Relaxed structures: Pb2SSe

Films of Pb2SSe with (11-20) faces were cut to different thicknesses. Each has the bulk's composition, and bare surfaces. The in-plane lattice was held at the bulk's, and all atoms relaxed.

Pb2SSe (P3m1), relaxed in PBEsol (Quantum ESPRESSO):
{"group": "P3m1", "cell": {"a": 4.138, "c": 7.395}, "sites": [["Pb", "1c", "2/3", "1/3", 0.0207], ["Pb", "1c", "2/3", "1/3", 0.5365], ["S", "1a", 0, 0, 0.7929], ["Se", "1b", "1/3", "2/3", 0.2915]]}

The (11-20) surface of Pb2SSe (P3m1), 4.2 Å film, relaxed in PBEsol (Quantum ESPRESSO):
8
Lattice="7.4123 0 0 0 7.1617 0 0 0 15.0895" pbc="T T F"
Se 5.295 3.604 6.563
Pb 3.42 1.168 6.734
Pb 7.177 1.16 6.736
S 1.589 6.005 6.805
S 1.589 2.424 8.285
Pb 3.42 4.749 8.355
Pb 7.177 4.74 8.354
Se 5.295 0.023 8.527

The (11-20) surface of Pb2SSe (P3m1), 6.3 Å film, relaxed in PBEsol (Quantum ESPRESSO):
12
Lattice="7.4123 0 0 0 7.1617 0 0 0 17.1789" pbc="T T F"
Se 4.973 3.76 6.485
Pb 3.696 1.467 6.637
Pb 0.124 0.926 6.669
S 1.233 5.826 6.666
Se 5.426 0.085 8.589
S 1.764 2.27 8.589
Pb 7.081 4.489 8.589
Pb 3.296 5.01 8.589
Pb 0.124 0.926 10.51
Pb 3.696 1.467 10.542
S 1.233 5.826 10.513
Se 4.973 3.76 10.694

The (11-20) surface of Pb2SSe (P3m1), 8.4 Å film, relaxed in PBEsol (Quantum ESPRESSO):
16
Lattice="7.4123 0 0 0 7.1617 0 0 0 19.2684" pbc="T T F"
Se 5.295 3.574 6.575
Pb 3.403 1.168 6.654
Pb 7.194 1.164 6.653
S 1.59 6.098 6.752
S 1.59 2.344 8.337
Pb 3.401 4.744 8.38
Pb 7.192 4.743 8.38
Se 5.297 0.037 8.485
Se 5.297 3.618 10.784
Pb 3.401 1.163 10.888
Pb 7.192 1.162 10.889
S 1.59 5.925 10.931
S 1.59 2.517 12.516
Pb 3.403 4.749 12.615
Pb 7.194 4.745 12.615
Se 5.295 7.155 12.694

The (11-20) surface of Pb2SSe (P3m1), 10.4 Å film, relaxed in PBEsol (Quantum ESPRESSO):
20
Lattice="7.4123 0 0 0 7.1617 0 0 0 21.3579" pbc="T T F"
Se 5.093 3.646 6.549
Pb 0.008 1.039 6.708
Pb 3.603 1.367 6.687
S 1.37 5.981 6.73
S 1.699 2.31 8.522
Pb 7.203 4.672 8.528
Pb 3.405 4.842 8.501
Se 5.378 0.044 8.556
Pb 3.461 1.193 10.679
Pb 7.285 1.16 10.679
Se 5.044 3.556 10.679
S 1.275 5.969 10.679
Se 5.378 0.044 12.802
S 1.699 2.31 12.835
Pb 7.203 4.672 12.829
Pb 3.405 4.842 12.857
Pb 0.008 1.039 14.649
S 1.37 5.981 14.628
Pb 3.603 1.367 14.671
Se 5.093 3.646 14.809
